HfMoPtS6 (Cm)

HfMoPtS6 was derived from HfZrPtSe6 (Cm; itself made from PtSe2 by substitution) by replacing Se by S, then replacing Zr by Mo.

r2SCAN+rVV10: meta-GGA DFT (our DFT code), gave the structure
rVV10: plane-wave DFT (our DFT code), relaxed for itself

Computing times, on virtual CPUs of a shared AMD EPYC server
Method | k-points | One run
r2SCAN+rVV10 (our DFT code) | 7×7×3 | 77 s on 1 CPU
r2SCAN+rVV10 (VASP) | 7×7×3 | not given
rVV10 (our DFT code) | 7×7×3 | 51 s on 1 CPU
r2SCAN (our DFT code) | 7×7×3 | 2.1 min on 1 CPU
HISS (our DFT code) | 4×4×2 | 1.9 min on 1 CPU
HSE06 (VASP) | 5×5×2 | not given
One run is the wall time to compute the 9-atom cell from scratch, at fixed geometry with those k-points, plus any analysis of its bands, orbitals and charges, which differs between methods. Semilocal runs correct the energies, forces and stresses of HSE06 (VASP) for a coarse k-mesh, and a single run's time leaves them out.

A machine-learned potential finds that this structure, once disturbed, distorts and gains at least 21 meV per atom. The formation energy's elemental references include the S8 molecule.

The crystal is monoclinic (Cm). Its primitive cell in extended XYZ format, in Å:
9
Lattice="6.5152 -1.731 -0.1281 6.5152 1.731 -0.1281 -2.0896 0 7.9577" pbc="T T T"
S 2.278 0 0.978
S 8.889 0 6.604
S 5.039 0 6.392
S 0.65 0 4.269
S 10.33 0 3.581
S 5.703 0 1.414
Mo 2.896 0 5.054
Hf 7.973 0 2.442
Pt 0.005 0 0.073

Hf has 6 S at 2.49 to 2.62 Å; Mo has 6 S at 2.38 to 2.53 Å; Pt has 6 S at 2.37 to 2.45 Å.

At 0 K, rVV10 finds no imaginary vibration at the zone centre.

Property | r2SCAN+rVV10 | rVV10
Formation energy (eV/atom) | −0.955 | −0.867
Volume per atom (Å³) | 19.84 | 20.31
Bulk modulus (GPa) | n/a | 43
Shear modulus (GPa) | n/a | 25
Highest TO phonon at Γ (cm⁻¹) | n/a | 343

It has no band gap in r2SCAN+rVV10.